Relaxed structures: ZrPt5Zn4

One point defect at a time was put into ZrPt5Zn4: Zn vacancy (site 1 of 2); Pt vacancy (site 2 of 3); Pt interstitial. The perfect cell has 40 atoms. Its lattice was held, and the atoms relaxed.

ZrPt5Zn4 (P4/mmm), relaxed in PBEsol:
{"group": "P4/mmm", "cell": {"a": 2.886, "c": 17.565}, "sites": [["Pt", "1d", 0.5, 0.5, 0.5], ["Pt", "2h", 0.5, 0.5, 0.1153], ["Pt", "2h", 0.5, 0.5, 0.3072], ["Zn", "2g", 0, 0, 0.2125], ["Zn", "2g", 0, 0, 0.4039], ["Zr", "1a", 0, 0, 0]]}

A neutral Zn vacancy (site 1 of 2) in ZrPt5Zn4 (P4/mmm), 40-atom cell, relaxed in r2SCAN:
{"group": "I4mm", "cell": {"a": 5.815, "c": 35.168}, "sites": [["Pt", "8c", 0.2452, 0.2452, 0.0592], ["Pt", "8c", 0.2455, 0.2455, 0.1519], ["Pt", "8c", 0.2485, 0.2485, 0.4436], ["Pt", "8c", 0.249, 0.249, 0.7487], ["Pt", "8c", 0.2499, 0.2499, 0.8465], ["Zn", "2a", 0, 0, 0.2004], ["Zn", "2a", 0, 0, 0.2972], ["Zn", "2a", 0, 0, 0.394], ["Zn", "2a", 0, 0, 0.6065], ["Zn", "2a", 0, 0, 0.6988], ["Zn", "2a", 0, 0, 0.7975], ["Zn", "2a", 0, 0, 0.8946], ["Zn", "4b", 0, 0.5, 0.1066], ["Zn", "4b", 0, 0.5, 0.2003], ["Zn", "4b", 0, 0.5, 0.2974], ["Zn", "4b", 0, 0.5, 0.3942], ["Zr", "2a", 0, 0, 0.0011], ["Zr", "2a", 0, 0, 0.5043], ["Zr", "4b", 0, 0.5, 0.0015]]}

A neutral Zn vacancy (site 1 of 2) in ZrPt5Zn4 (P4/mmm), 40-atom cell, relaxed in PBEsol:
{"group": "I4mm", "cell": {"a": 5.771, "c": 35.13}, "sites": [["Pt", "8c", 0.245, 0.245, 0.0591], ["Pt", "8c", 0.2454, 0.2454, 0.1517], ["Pt", "8c", 0.2486, 0.2486, 0.4439], ["Pt", "8c", 0.249, 0.249, 0.7487], ["Pt", "8c", 0.2499, 0.2499, 0.8466], ["Zn", "2a", 0, 0, 0.2004], ["Zn", "2a", 0, 0, 0.2973], ["Zn", "2a", 0, 0, 0.3942], ["Zn", "2a", 0, 0, 0.6062], ["Zn", "2a", 0, 0, 0.6987], ["Zn", "2a", 0, 0, 0.7976], ["Zn", "2a", 0, 0, 0.8948], ["Zn", "4b", 0, 0.5, 0.1063], ["Zn", "4b", 0, 0.5, 0.2002], ["Zn", "4b", 0, 0.5, 0.2974], ["Zn", "4b", 0, 0.5, 0.3945], ["Zr", "2a", 0, 0, 0.0011], ["Zr", "2a", 0, 0, 0.5043], ["Zr", "4b", 0, 0.5, 0.0015]]}

A neutral Pt vacancy (site 2 of 3) in ZrPt5Zn4 (P4/mmm), 40-atom cell, relaxed in r2SCAN:
{"group": "I4mm", "cell": {"a": 5.815, "c": 35.168}, "sites": [["Pt", "2a", 0, 0, 0], ["Pt", "2a", 0, 0, 0.0964], ["Pt", "2a", 0, 0, 0.1933], ["Pt", "2a", 0, 0, 0.4032], ["Pt", "2a", 0, 0, 0.4993], ["Pt", "2a", 0, 0, 0.5968], ["Pt", "2a", 0, 0, 0.6932], ["Pt", "2a", 0, 0, 0.8098], ["Pt", "2a", 0, 0, 0.9021], ["Pt", "4b", 0, 0.5, 0.0968], ["Pt", "4b", 0, 0.5, 0.1932], ["Pt", "4b", 0, 0.5, 0.3075], ["Pt", "4b", 0, 0.5, 0.4022], ["Pt", "4b", 0, 0.5, 0.4996], ["Zn", "8c", 0.2426, 0.2426, 0.355], ["Zn", "8c", 0.2483, 0.2483, 0.9513], ["Zn", "8c", 0.2493, 0.2493, 0.1442], ["Zn", "8c", 0.2494, 0.2494, 0.548], ["Zr", "8c", 0.2491, 0.2491, 0.7513]]}

A neutral Pt vacancy (site 2 of 3) in ZrPt5Zn4 (P4/mmm), 40-atom cell, relaxed in PBEsol:
{"group": "I4mm", "cell": {"a": 5.771, "c": 35.13}, "sites": [["Pt", "2a", 0, 0, 0.0003], ["Pt", "2a", 0, 0, 0.0964], ["Pt", "2a", 0, 0, 0.1936], ["Pt", "2a", 0, 0, 0.4036], ["Pt", "2a", 0, 0, 0.499], ["Pt", "2a", 0, 0, 0.5969], ["Pt", "2a", 0, 0, 0.6937], ["Pt", "2a", 0, 0, 0.8095], ["Pt", "2a", 0, 0, 0.9015], ["Pt", "4b", 0, 0.5, 0.0968], ["Pt", "4b", 0, 0.5, 0.1935], ["Pt", "4b", 0, 0.5, 0.3074], ["Pt", "4b", 0, 0.5, 0.4021], ["Pt", "4b", 0, 0.5, 0.4996], ["Zn", "8c", 0.2414, 0.2414, 0.3547], ["Zn", "8c", 0.2473, 0.2473, 0.9512], ["Zn", "8c", 0.2489, 0.2489, 0.548], ["Zn", "8c", 0.2493, 0.2493, 0.1445], ["Zr", "8c", 0.2491, 0.2491, 0.7514]]}

A neutral Pt interstitial in ZrPt5Zn4 (P4/mmm), 40-atom cell, relaxed in r2SCAN:
{"group": "I4mm", "cell": {"a": 5.815, "c": 35.168}, "sites": [["Pt", "2a", 0, 0, 0.015], ["Pt", "2a", 0, 0, 0.102], ["Pt", "2a", 0, 0, 0.1935], ["Pt", "2a", 0, 0, 0.305], ["Pt", "2a", 0, 0, 0.4108], ["Pt", "2a", 0, 0, 0.5135], ["Pt", "2a", 0, 0, 0.6029], ["Pt", "2a", 0, 0, 0.6931], ["Pt", "2a", 0, 0, 0.8001], ["Pt", "2a", 0, 0, 0.8727], ["Pt", "2a", 0, 0, 0.9403], ["Pt", "4b", 0, 0.5, 0.0105], ["Pt", "4b", 0, 0.5, 0.1029], ["Pt", "4b", 0, 0.5, 0.1944], ["Pt", "4b", 0, 0.5, 0.3085], ["Pt", "4b", 0, 0.5, 0.4096], ["Zn", "8c", 0.2187, 0.2187, 0.3578], ["Zn", "8c", 0.2251, 0.2251, 0.4629], ["Zn", "8c", 0.2492, 0.2492, 0.148], ["Zn", "8c", 0.2493, 0.2493, 0.557], ["Zr", "8c", 0.2497, 0.2497, 0.2507]]}

A neutral Pt interstitial in ZrPt5Zn4 (P4/mmm), 40-atom cell, relaxed in PBEsol:
{"group": "I4mm", "cell": {"a": 5.771, "c": 35.13}, "sites": [["Pt", "2a", 0, 0, 0.0149], ["Pt", "2a", 0, 0, 0.1022], ["Pt", "2a", 0, 0, 0.1939], ["Pt", "2a", 0, 0, 0.3046], ["Pt", "2a", 0, 0, 0.4103], ["Pt", "2a", 0, 0, 0.5137], ["Pt", "2a", 0, 0, 0.603], ["Pt", "2a", 0, 0, 0.6935], ["Pt", "2a", 0, 0, 0.8008], ["Pt", "2a", 0, 0, 0.8734], ["Pt", "2a", 0, 0, 0.9406], ["Pt", "4b", 0, 0.5, 0.0104], ["Pt", "4b", 0, 0.5, 0.103], ["Pt", "4b", 0, 0.5, 0.1946], ["Pt", "4b", 0, 0.5, 0.3082], ["Pt", "4b", 0, 0.5, 0.4094], ["Zn", "8c", 0.219, 0.219, 0.3573], ["Zn", "8c", 0.224, 0.224, 0.4627], ["Zn", "8c", 0.2492, 0.2492, 0.1482], ["Zn", "8c", 0.2495, 0.2495, 0.557], ["Zr", "8c", 0.25, 0.25, 0.2508]]}
